Relaxed structures: CuNi5Te8

In CuNi5Te8, one Ni atom in 10 (4-fold site) was replaced by Mg or Zn. All runs used one cell of 28 atoms, in which the atoms and the lattice relaxed.

CuNi5Te8 (I-4m2), relaxed in GAM (VASP):
{"group": "I-4m2", "cell": {"a": 7.776, "c": 10.991}, "sites": [["Cu", "2a", 0, 0, 0], ["Ni", "2c", 0, 0.5, 0.25], ["Ni", "8i", 0, 0.2491, 0.6248], ["Te", "8i", 0, 0.2279, 0.386], ["Te", "8i", 0, 0.2806, 0.86]]}

Mg substituting for Ni (4-fold site) in CuNi5Te8 (I-4m2), 1 in 10, relaxed in r2SCAN (our DFT code):
{"group": "P-4m2", "cell": {"a": 7.663, "c": 10.933}, "sites": [["Cu", "2g", 0, 0.5, 0.2496], ["Mg", "1b", 0.5, 0.5, 0], ["Ni", "1d", 0, 0, 0.5], ["Ni", "4j", 0, 0.2453, 0.8705], ["Ni", "4k", 0.2465, 0.5, 0.6184], ["Te", "4j", 0, 0.229, 0.1126], ["Te", "4j", 0, 0.2633, 0.6266], ["Te", "4k", 0.217, 0.5, 0.851], ["Te", "4k", 0.2722, 0.5, 0.3852]]}

Mg substituting for Ni (4-fold site) in CuNi5Te8 (I-4m2), 1 in 10, relaxed in PBEsol (our DFT code):
{"group": "P-4m2", "cell": {"a": 7.582, "c": 10.802}, "sites": [["Cu", "2g", 0, 0.5, 0.2487], ["Mg", "1b", 0.5, 0.5, 0], ["Ni", "1d", 0, 0, 0.5], ["Ni", "4j", 0, 0.2448, 0.8703], ["Ni", "4k", 0.2458, 0.5, 0.6179], ["Te", "4j", 0, 0.2289, 0.1117], ["Te", "4j", 0, 0.2638, 0.6269], ["Te", "4k", 0.2156, 0.5, 0.8501], ["Te", "4k", 0.273, 0.5, 0.3843]]}

Mg substituting for Ni (4-fold site) in CuNi5Te8 (I-4m2), 1 in 10, relaxed in GAM (VASP):
{"group": "P-4m2", "cell": {"a": 7.865, "c": 11.197}, "sites": [["Cu", "2g", 0, 0.5, 0.2483], ["Mg", "1b", 0.5, 0.5, 0], ["Ni", "1d", 0, 0, 0.5], ["Ni", "4j", 0, 0.2449, 0.8706], ["Ni", "4k", 0.2456, 0.5, 0.6179], ["Te", "4j", 0, 0.2191, 0.1086], ["Te", "4j", 0, 0.2671, 0.6273], ["Te", "4k", 0.2087, 0.5, 0.8475], ["Te", "4k", 0.2824, 0.5, 0.3891]]}

Mg substituting for Ni (4-fold site) in CuNi5Te8 (I-4m2), 1 in 10, relaxed in HSE06 (our DFT code):
{"group": "P-4m2", "cell": {"a": 7.613, "c": 10.953}, "sites": [["Cu", "2g", 0, 0.5, 0.2504], ["Mg", "1b", 0.5, 0.5, 0], ["Ni", "1d", 0, 0, 0.5], ["Ni", "4j", 0, 0.2458, 0.8704], ["Ni", "4k", 0.247, 0.5, 0.6181], ["Te", "4j", 0, 0.2271, 0.1122], ["Te", "4j", 0, 0.2647, 0.6259], ["Te", "4k", 0.2163, 0.5, 0.8492], ["Te", "4k", 0.2738, 0.5, 0.3872]]}

Zn substituting for Ni (4-fold site) in CuNi5Te8 (I-4m2), 1 in 10, relaxed in r2SCAN (our DFT code):
{"group": "P-4m2", "cell": {"a": 7.646, "c": 10.827}, "sites": [["Cu", "2g", 0, 0.5, 0.2498], ["Ni", "1d", 0, 0, 0.5], ["Ni", "4j", 0, 0.2467, 0.8725], ["Ni", "4k", 0.2482, 0.5, 0.6213], ["Te", "4j", 0, 0.2283, 0.1138], ["Te", "4j", 0, 0.2649, 0.6294], ["Te", "4k", 0.222, 0.5, 0.8578], ["Te", "4k", 0.2721, 0.5, 0.3852], ["Zn", "1b", 0.5, 0.5, 0]]}

Zn substituting for Ni (4-fold site) in CuNi5Te8 (I-4m2), 1 in 10, relaxed in PBEsol (our DFT code):
{"group": "P-4m2", "cell": {"a": 7.564, "c": 10.701}, "sites": [["Cu", "2g", 0, 0.5, 0.2495], ["Ni", "1d", 0, 0, 0.5], ["Ni", "4j", 0, 0.2466, 0.8724], ["Ni", "4k", 0.2478, 0.5, 0.6212], ["Te", "4j", 0, 0.2282, 0.1133], ["Te", "4j", 0, 0.2654, 0.6297], ["Te", "4k", 0.2212, 0.5, 0.8575], ["Te", "4k", 0.2726, 0.5, 0.3849], ["Zn", "1b", 0.5, 0.5, 0]]}

Zn substituting for Ni (4-fold site) in CuNi5Te8 (I-4m2), 1 in 10, relaxed in GAM (VASP):
{"group": "P-4m2", "cell": {"a": 7.853, "c": 11.127}, "sites": [["Cu", "2g", 0, 0.5, 0.2494], ["Ni", "1d", 0, 0, 0.5], ["Ni", "4j", 0, 0.2455, 0.8715], ["Ni", "4k", 0.2465, 0.5, 0.6198], ["Te", "4j", 0, 0.2191, 0.109], ["Te", "4j", 0, 0.269, 0.6302], ["Te", "4k", 0.2103, 0.5, 0.8512], ["Te", "4k", 0.2824, 0.5, 0.3893], ["Zn", "1b", 0.5, 0.5, 0]]}

Zn substituting for Ni (4-fold site) in CuNi5Te8 (I-4m2), 1 in 10, relaxed in HSE06 (our DFT code):
{"group": "P-4m2", "cell": {"a": 7.614, "c": 10.812}, "sites": [["Cu", "2g", 0, 0.5, 0.2499], ["Ni", "1d", 0, 0, 0.5], ["Ni", "4j", 0, 0.247, 0.8725], ["Ni", "4k", 0.2483, 0.5, 0.621], ["Te", "4j", 0, 0.2263, 0.1127], ["Te", "4j", 0, 0.2662, 0.6293], ["Te", "4k", 0.2208, 0.5, 0.8561], ["Te", "4k", 0.274, 0.5, 0.3865], ["Zn", "1b", 0.5, 0.5, 0]]}

Zn substituting for Ni (4-fold site) in CuNi5Te8 (I-4m2), 1 in 10, relaxed in HISS (our DFT code):
{"group": "P-4m2", "cell": {"a": 7.571, "c": 10.793}, "sites": [["Cu", "2g", 0, 0.5, 0.2501], ["Ni", "1d", 0, 0, 0.5], ["Ni", "4j", 0, 0.2473, 0.8725], ["Ni", "4k", 0.2485, 0.5, 0.621], ["Te", "4j", 0, 0.2257, 0.1129], ["Te", "4j", 0, 0.2667, 0.6289], ["Te", "4k", 0.2213, 0.5, 0.8559], ["Te", "4k", 0.2741, 0.5, 0.3873], ["Zn", "1b", 0.5, 0.5, 0]]}
